Relaxed structures: PdCuAuSn

In PdCuAuSn at 5 GPa, every Sn atom was replaced by Al, Ge, In or Bi. Each began in the structure of PdCuAuSn, and the atoms and the lattice relaxed at 5 GPa within its symmetry.

PdCuAuAl (F-43m), at 5 GPa, relaxed in PBEsol (GPAW):
{"group": "F-43m", "cell": {"a": 6.094}, "sites": [["Al", "4a", 0, 0, 0], ["Au", "4b", 0, 0, 0.5], ["Cu", "4c", 0.25, 0.25, 0.25], ["Pd", "4d", 0.25, 0.25, 0.75]]}

PdCuAuGe (F-43m), at 5 GPa, relaxed in PBEsol (GPAW):
{"group": "F-43m", "cell": {"a": 6.154}, "sites": [["Au", "4b", 0, 0, 0.5], ["Cu", "4c", 0.25, 0.25, 0.25], ["Ge", "4a", 0, 0, 0], ["Pd", "4d", 0.25, 0.25, 0.75]]}

PdCuAuIn (F-43m), at 5 GPa, relaxed in PBEsol (GPAW):
{"group": "F-43m", "cell": {"a": 6.264}, "sites": [["Au", "4b", 0, 0, 0.5], ["Cu", "4c", 0.25, 0.25, 0.25], ["In", "4a", 0, 0, 0], ["Pd", "4d", 0.25, 0.25, 0.75]]}

PdCuAuBi (F-43m), at 5 GPa, relaxed in PBEsol (GPAW):
{"group": "F-43m", "cell": {"a": 6.459}, "sites": [["Au", "4b", 0, 0, 0.5], ["Bi", "4a", 0, 0, 0], ["Cu", "4c", 0.25, 0.25, 0.25], ["Pd", "4d", 0.25, 0.25, 0.75]]}
